Crystal record: V2Ir3Cd (P4/mmm)

This crystal was modelled from V2Ir3Zn (P4/mmm) by replacing Zn by Cd.

We optimised the atoms and lattice with plane-wave r2SCAN in VASP, keeping the symmetry. For comparison we relaxed it with PBEsol (VASP) and the machine-learned potential PET-OMAD-S.

Computing times, on virtual CPUs of a shared Intel Xeon server
Method | k-points | One run
r2SCAN (VASP) | 13×13×3 | not given
PBEsol (VASP) | 13×13×3 | not given
PET-OMAD-S | n/a | under 1 s on 1 CPU
PBEsol+DMFT (w2dynamics) | 16×16×4 | 8.4 min on 8 CPUs
One run is the wall time to compute the 6-atom cell from scratch, at fixed geometry with those k-points, plus any analysis of its bands, orbitals and charges, which differs between methods. DMFT's k-points and times are for primitive cells, which can have fewer atoms, and one run covers its bands and all the iterations of its loop.

The density of states is a broadened average over interpolated bands, and can be 20% or more from the value at the Fermi level itself.

Method | Formation energy (eV/atom) | Volume per atom (Å³) | Bulk modulus (GPa) | Density of states at E_F (states/eV per atom)
r2SCAN | −0.403 | 14.76 | n/a | 0.92
PBEsol | −0.339 | 14.47 | n/a | 0.95
PET-OMAD-S | −0.327 | 14.39 | 223 | n/a

It has no band gap in r2SCAN, and the states at the Fermi level are mainly V d and Ir d. Dynamical mean-field theory (PBEsol+DMFT in w2dynamics; U = 4.9 eV and J = 0.64 eV on V d) describes the paramagnet at 600 K. Such results depend on U and J. The paramagnet is a Fermi liquid. It has a mass enhancement of 1.3 and no large unscreened d moment.

At 0 K, PET-OMAD-S finds no imaginary vibration in a supercell of 24 atoms.

Tetragonal, P4/mmm (No. 123), with a = 2.836 Å, c = 11.007 Å
V 2g (0, 0, 0.1622)
Cd 1b (0, 0, 1/2)
Ir 1c (1/2, 1/2, 0), 2h (1/2, 1/2, 0.3042)